Relaxed structures: TiAuAl

The outermost plane of Al on both faces of a (11-20) film of TiAuAl was replaced by Ga, Cd or In. The film has 24 atoms in its cell. They relaxed, at the in-plane lattice that an earlier step gave it.

A (11-20) film of TiAuAl, about 9 Å thick, relaxed in PBEsol:
24
Lattice="5.6815 0 0 0 7.6374 0 0 0 19.6142" pbc="T T F"
Al 1.42 1.323 6.331
Al 4.261 6.315 6.331
Au 4.261 1.328 6.474
Au 1.42 6.309 6.474
Ti 0 3.819 6.573
Ti 2.841 3.819 6.573
Ti 0 0 8.6
Ti 2.841 0 8.6
Au 1.42 2.514 8.716
Al 4.261 2.57 8.724
Al 1.42 5.067 8.724
Au 4.261 5.123 8.716
Al 1.42 1.248 10.89
Au 4.261 1.305 10.898
Au 1.42 6.333 10.898
Al 4.261 6.389 10.89
Ti 0 3.819 11.014
Ti 2.841 3.819 11.014
Ti 0 0 13.042
Ti 2.841 0 13.042
Au 1.42 2.491 13.14
Au 4.261 5.147 13.14
Al 4.261 2.496 13.284
Al 1.42 5.141 13.284

A (11-20) film of TiAuAl, about 9 Å thick, relaxed in r2SCAN:
24
Lattice="5.6815 0 0 0 7.6374 0 0 0 19.6142" pbc="T T F"
Al 1.42 1.326 6.305
Al 4.261 6.311 6.305
Au 4.261 1.326 6.444
Au 1.42 6.311 6.444
Ti 0 3.819 6.541
Ti 2.841 3.819 6.541
Ti 0 0 8.586
Ti 2.841 0 8.586
Au 1.42 2.512 8.708
Al 4.261 2.57 8.717
Al 1.42 5.067 8.717
Au 4.261 5.125 8.708
Al 1.42 1.249 10.897
Au 4.261 1.306 10.906
Au 1.42 6.331 10.906
Al 4.261 6.389 10.897
Ti 0 3.819 11.029
Ti 2.841 3.819 11.029
Ti 0 0 13.074
Ti 2.841 0 13.074
Au 1.42 2.493 13.17
Au 4.261 5.145 13.17
Al 4.261 2.492 13.31
Al 1.42 5.145 13.31

A (11-20) film of TiAuAl, about 9 Å thick, with Ga for the outermost Al, relaxed in PBEsol:
24
Lattice="5.6815 0 0 0 7.6374 0 0 0 19.9541" pbc="T T F"
Ga 1.42 1.397 6.488
Ga 4.261 6.24 6.488
Au 4.261 1.321 6.64
Au 1.42 6.317 6.64
Ti 0 3.819 6.762
Ti 2.841 3.819 6.762
Ti 0 0 8.708
Ti 2.841 0 8.708
Au 1.42 2.532 8.922
Al 4.261 2.569 8.896
Al 1.42 5.068 8.896
Au 4.261 5.106 8.922
Au 4.261 1.287 11.032
Au 1.42 6.35 11.032
Al 1.42 1.25 11.058
Al 4.261 6.388 11.058
Ti 0 3.819 11.246
Ti 2.841 3.819 11.246
Ti 0 0 13.192
Ti 2.841 0 13.192
Au 1.42 2.498 13.314
Au 4.261 5.139 13.314
Ga 4.261 2.422 13.466
Ga 1.42 5.216 13.466

A (11-20) film of TiAuAl, about 9 Å thick, with Ga for the outermost Al, relaxed in r2SCAN:
24
Lattice="5.6815 0 0 0 7.6374 0 0 0 19.9541" pbc="T T F"
Ga 1.42 1.402 6.455
Ga 4.261 6.236 6.455
Au 4.261 1.321 6.606
Au 1.42 6.316 6.606
Ti 0 3.819 6.734
Ti 2.841 3.819 6.734
Ti 0 0 8.691
Ti 2.841 0 8.691
Au 1.42 2.53 8.914
Al 4.261 2.569 8.891
Al 1.42 5.069 8.891
Au 4.261 5.108 8.914
Au 4.261 1.289 11.04
Au 1.42 6.348 11.04
Al 1.42 1.25 11.063
Al 4.261 6.387 11.063
Ti 0 3.819 11.263
Ti 2.841 3.819 11.263
Ti 0 0 13.221
Ti 2.841 0 13.221
Au 1.42 2.498 13.348
Au 4.261 5.14 13.348
Ga 4.261 2.417 13.499
Ga 1.42 5.22 13.499

A (11-20) film of TiAuAl, about 9 Å thick, with Cd for the outermost Al, relaxed in PBEsol:
24
Lattice="5.6815 0 0 0 7.6374 0 0 0 19.9541" pbc="T T F"
Cd 1.42 1.306 6.168
Cd 4.261 6.332 6.168
Au 4.261 1.442 6.638
Au 1.42 6.195 6.638
Ti 0 3.819 6.798
Ti 2.841 3.819 6.798
Ti 0 0 8.696
Ti 2.841 0 8.696
Au 1.42 2.521 8.883
Al 4.261 2.575 8.938
Al 1.42 5.063 8.938
Au 4.261 5.116 8.883
Al 1.42 1.244 11.016
Al 4.261 6.393 11.016
Au 4.261 1.297 11.072
Au 1.42 6.34 11.072
Ti 0 3.819 11.258
Ti 2.841 3.819 11.258
Ti 0 0 13.157
Ti 2.841 0 13.157
Au 1.42 2.376 13.316
Au 4.261 5.261 13.316
Cd 4.261 2.513 13.786
Cd 1.42 5.125 13.786

A (11-20) film of TiAuAl, about 9 Å thick, with Cd for the outermost Al, relaxed in r2SCAN:
24
Lattice="5.6815 0 0 0 7.6374 0 0 0 19.9541" pbc="T T F"
Cd 1.42 1.316 6.067
Cd 4.261 6.322 6.067
Au 4.261 1.432 6.601
Au 1.42 6.205 6.601
Ti 0 3.819 6.768
Ti 2.841 3.819 6.768
Ti 0 0 8.671
Ti 2.841 0 8.671
Au 1.42 2.516 8.875
Al 4.261 2.575 8.932
Al 1.42 5.062 8.932
Au 4.261 5.121 8.875
Al 1.42 1.244 11.022
Al 4.261 6.394 11.022
Au 4.261 1.302 11.079
Au 1.42 6.335 11.079
Ti 0 3.819 11.284
Ti 2.841 3.819 11.284
Ti 0 0 13.186
Ti 2.841 0 13.186
Au 1.42 2.386 13.353
Au 4.261 5.251 13.353
Cd 4.261 2.503 13.887
Cd 1.42 5.135 13.887

A (11-20) film of TiAuAl, about 9 Å thick, with In for the outermost Al, relaxed in PBEsol:
24
Lattice="5.6815 0 0 0 7.6374 0 0 0 19.9541" pbc="T T F"
In 1.42 1.334 6.203
In 4.261 6.303 6.203
Au 4.261 1.406 6.627
Au 1.42 6.231 6.627
Ti 0 3.819 6.78
Ti 2.841 3.819 6.78
Ti 0 0 8.735
Ti 2.841 0 8.735
Au 1.42 2.515 8.888
Al 4.261 2.57 8.914
Al 1.42 5.067 8.914
Au 4.261 5.123 8.888
Al 1.42 1.249 11.04
Al 4.261 6.389 11.04
Au 4.261 1.304 11.066
Au 1.42 6.333 11.066
Ti 0 3.819 11.219
Ti 2.841 3.819 11.219
Ti 0 0 13.174
Ti 2.841 0 13.174
Au 1.42 2.412 13.328
Au 4.261 5.225 13.328
In 4.261 2.484 13.751
In 1.42 5.153 13.751

A (11-20) film of TiAuAl, about 9 Å thick, with In for the outermost Al, relaxed in r2SCAN:
24
Lattice="5.6815 0 0 0 7.6374 0 0 0 19.9541" pbc="T T F"
In 1.42 1.333 6.143
In 4.261 6.304 6.143
Au 4.261 1.402 6.597
Au 1.42 6.236 6.597
Ti 0 3.819 6.75
Ti 2.841 3.819 6.75
Ti 0 0 8.726
Ti 2.841 0 8.726
Au 1.42 2.51 8.876
Al 4.261 2.569 8.907
Al 1.42 5.068 8.907
Au 4.261 5.127 8.876
Al 1.42 1.25 11.047
Al 4.261 6.388 11.047
Au 4.261 1.308 11.078
Au 1.42 6.329 11.078
Ti 0 3.819 11.228
Ti 2.841 3.819 11.228
Ti 0 0 13.204
Ti 2.841 0 13.204
Au 1.42 2.417 13.357
Au 4.261 5.221 13.357
In 4.261 2.485 13.812
In 1.42 5.152 13.812
